Relaxed structures: SnO

In SnO, every O atom was replaced by S or Se. Each began in the structure of SnO, and the atoms and the lattice relaxed within its symmetry.

SnO (Pmn21), relaxed in rev-vdW-DF2 (VASP):
{"group": "Pmn2_1", "cell": {"a": 3.365, "b": 5.861, "c": 3.863}, "sites": [["O", "2a", 0, 0.8846, 0.7935], ["Sn", "2a", 0, 0.2295, 0.9828]]}

SnO (Pmn21), relaxed in optB88-vdW (SIESTA) (doubtful: it relaxed to a cell whose proportions differ from the given one's by over 8%):
{"group": "Pmn2_1", "cell": {"a": 3.448, "b": 6.066, "c": 3.654}, "sites": [["O", "2a", 0, 0.8748, 0.8188], ["Sn", "2a", 0, 0.2267, 0.9575]]}

SnS (Pmn21), relaxed in rev-vdW-DF2 (VASP):
{"group": "Pmn2_1", "cell": {"a": 4.102, "b": 5.831, "c": 4.105}, "sites": [["S", "2a", 0, 0.751, 0.8894], ["Sn", "2a", 0, 0.2493, 0.8869]]}

SnS (Pmn21), relaxed in r2SCAN+rVV10 (VASP):
{"group": "Pmn2_1", "cell": {"a": 4.081, "b": 5.796, "c": 4.082}, "sites": [["S", "2a", 0, 0.749, 0.8857], ["Sn", "2a", 0, 0.2504, 0.8906]]}

SnS (Pmn21), relaxed in optB88-vdW (SIESTA):
{"group": "Pmn2_1", "cell": {"a": 4.168, "b": 5.919, "c": 4.17}, "sites": [["S", "2a", 0, 0.7551, 0.8956], ["Sn", "2a", 0, 0.2471, 0.8807]]}

SnSe (Imm2), relaxed in rev-vdW-DF2 (VASP) (doubtful):
{"group": "Imm2", "cell": {"a": 4.251, "b": 6.043, "c": 4.253}, "sites": [["Se", "2b", 0, 0.5, 0.8865], ["Sn", "2a", 0, 0, 0.8898]]}

SnSe (Imm2), relaxed in r2SCAN+rVV10 (VASP):
{"group": "Imm2", "cell": {"a": 4.228, "b": 6.005, "c": 4.229}, "sites": [["Se", "2b", 0, 0.5, 0.8857], ["Sn", "2a", 0, 0, 0.8906]]}

SnSe (Imm2), relaxed in optB88-vdW (SIESTA):
{"group": "Imm2", "cell": {"a": 4.322, "b": 6.146, "c": 4.338}, "sites": [["Se", "2b", 0, 0.5, 0.8792], ["Sn", "2a", 0, 0, 0.8971]]}
